Relaxed structures: Ga2GeSiO7

Films of Ga2GeSiO7 with (010) faces were cut to different thicknesses. Each has the bulk's composition, and bare surfaces. Indices refer to the conventional cell of the ordered crystal (Cm). The in-plane lattice was held at the bulk's, and all atoms relaxed.

The (010) surface of Ga2GeSiO7 (Cm), 4.1 Å film, relaxed in PBEsol (VASP):
11
Lattice="4.8421 0.0015 0 -1.4736 5.9817 0 0 0 16.1808" pbc="T T F"
O -0.287 4.584 6.537
O 3.602 1.441 6.707
Ga -0.006 0.034 6.77
O 1.335 0.575 8.09
Si 2.666 1.637 8.09
O 1.661 2.926 8.09
Ge 0.647 4.397 8.09
O 2.23 5.27 8.09
Ga -0.006 0.034 9.41
O 3.602 1.441 9.474
O -0.287 4.584 9.643

The (010) surface of Ga2GeSiO7 (Cm), 8.2 Å film, relaxed in PBEsol (VASP):
22
Lattice="4.8421 0.0015 0 -1.4736 5.9817 0 0 0 20.3037" pbc="T T F"
O -0.254 4.764 6.484
O 3.446 1.201 6.575
Ga 4.822 0.07 6.946
O 1.595 2.946 7.325
Si 2.514 1.701 7.849
Ge 0.789 4.408 7.877
O 1.267 0.63 8.261
O 2.329 5.241 8.343
O 3.426 1.864 9.173
O -0.076 4.297 9.465
Ga -1.331 5.786 9.789
Ga -0.594 2.795 10.515
O 0.661 1.306 10.839
O 2.69 4.855 11.131
O 3.066 2.25 11.96
O 0.53 3.621 12.042
Ge 1.526 1.417 12.427
Si 1.777 4.692 12.455
O 0.858 5.937 12.978
Ga 4.085 3.06 13.358
O 2.709 4.192 13.729
O 0.483 1.773 13.819

The (010) surface of Ga2GeSiO7 (Cm), 12.4 Å film, relaxed in PBEsol (VASP):
33
Lattice="4.8421 0.0015 0 -1.4736 5.9817 0 0 0 24.4265" pbc="T T F"
O -0.251 4.805 6.471
O 3.481 1.302 6.609
Ga -0.009 0.126 6.915
O 1.584 2.985 7.244
Si 2.495 1.77 7.853
Ge 0.81 4.431 7.853
O 1.268 0.667 8.226
O 2.339 5.304 8.312
O 3.241 1.998 9.254
O 0.023 4.3 9.478
Ga -1.256 5.747 9.725
Ga 4.079 2.89 10.606
O 0.492 1.312 10.747
O 2.785 4.511 10.911
Ge 1.52 1.456 12.213
O 3.117 2.272 12.213
O 0.675 3.309 12.213
Si 1.783 4.577 12.213
O 0.742 5.798 12.213
O 2.785 4.511 13.515
O 0.492 1.312 13.68
Ga 4.079 2.89 13.821
Ga -1.256 5.747 14.702
O 0.023 4.3 14.949
O 3.241 1.998 15.173
O 2.339 5.304 16.115
O 1.268 0.667 16.2
Si 2.495 1.77 16.574
Ge 0.81 4.431 16.574
O 1.584 2.985 17.182
Ga -0.009 0.126 17.512
O 3.481 1.302 17.818
O -0.251 4.805 17.955
